Magnetic moments of Pr4MnOs (I-4m2)

The starting structure is that of Y4IrCd (F-43m), with Y replaced by Pr, Cd replaced by Mn, and Ir replaced by Os.

VASP relaxed the atoms and the lattice in PBE, with PBE PAW potentials (Mn_pv, Pr_3, Os), a 520 eV cutoff, Gaussian smearing of 0.1 eV and 3×3×3 k-points along the computed cell's own vectors. The spins are collinear and spin–orbit coupling is left out, so no moment has an orbital part. An atom's moment is the part within a sphere round it, so the atoms' moments needn't add up to the cell's. In a test, such moments on V to Ni lay typically 0.2 to 0.4 μB from measured ordered moments. In a test, a search of spin orders like the one below ended with antiparallel spins for three in four known antiferromagnets, and with parallel ones for seven in eight ferromagnets.

Computing times, on virtual CPUs of a shared server
Method | k-points | Work | Runs | Total CPU time
PBE (VASP) | 3×3×3 | 1 cell of 24 atoms, relaxed | 9 | 6.8 h
A total includes any relaxation, mostly from another method's geometry, and further runs for band edges, spin states, other properties or references, whose cells and meshes can differ.

The 4f electrons of Pr are frozen in the core, as in Pr³⁺, so no computed moment includes theirs. By Hund's rules the free ion has 3.2 μB, from spin and orbit together, and a crystal's field can lower that. The PBE formation energy is against the pure elements, each relaxed by the same method, and has no fitted corrections. In a test on known compounds, such values lay typically 0.05 eV per atom from measured enthalpies, and over 0.18 in one case of ten.

The crystal is tetragonal (I-4m2). Its 24-atom cell in JSON:
{"lattice_angstrom": [[0.0, 7.027, 7.027], [7.0041, 0.0, 7.027], [7.0041, 7.027, 0.0]], "species": ["Mn", "Mn", "Mn", "Mn", "Pr", "Pr", "Pr", "Pr", "Pr", "Pr", "Pr", "Pr", "Pr", "Pr", "Pr", "Pr", "Pr", "Pr", "Pr", "Pr", "Os", "Os", "Os", "Os"], "fractional": [[0.6873, 0.9566, 0.6687], [0.6873, 0.6687, 0.9566], [0.6687, 0.6873, 0.6873], [0.9566, 0.6873, 0.6873], [0.9021, 0.292, 0.9037], [0.9021, 0.9037, 0.292], [0.9037, 0.9021, 0.9021], [0.292, 0.9021, 0.9021], [0.4423, 0.4423, 0.0577], [0.0577, 0.0577, 0.4423], [0.0577, 0.4423, 0.0577], [0.4423, 0.0577, 0.4423], [0.0532, 0.4468, 0.4468], [0.4468, 0.0532, 0.0532], [0.3092, 0.3092, 0.6908], [0.6908, 0.6908, 0.3092], [0.6908, 0.3092, 0.6908], [0.3092, 0.6908, 0.3092], [0.6884, 0.3116, 0.3116], [0.3116, 0.6884, 0.6884], [0.1109, 0.6637, 0.1146], [0.1109, 0.1146, 0.6637], [0.1146, 0.1109, 0.1109], [0.6637, 0.1109, 0.1109]]}

Spin moments in μB, without the 4f electrons of Pr, in the same order of atoms:
PBE: 3.76 3.76 −3.76 −3.76 0.01 0.01 −0.01 −0.01 0.00 0.00 0.00 0.00 0.04 −0.04 0.00 0.00 0.00 0.00 −0.15 0.15 0.00 0.00 0.00 0.00

Net spin moment of the 24-atom cell, without the 4f electrons of Pr: PBE gives 0.00 μB
Formation energy: PBE gives 0.072 eV/atom
Volume: PBE gives 28.82 Å³ per atom

In PBE the state given has antiparallel spins that cancel, and no gap or one of under 0.1 eV. Its spins started with sizes of 4 μB on Mn. The crystal was first relaxed from a start with parallel spins, and two other patterns of signs were then tried at that geometry. The lower lay 25 meV per atom of Mn below the first state, so it was relaxed in its turn and is the one given. The first had parallel spins, with a net moment of 14.34 μB for this cell. An order that wasn't tried may lie lower. The relaxation kept the symmetry of the atoms and their starting spins. Any distortions of under 0.02 Å were then averaged out. The crystal started in the space group F-43m and ended in I-4m2. That change may belong to this one state at 0 K, and need not be seen in a sample.

As the formation energy is positive, the crystal is unstable against its elements in this method.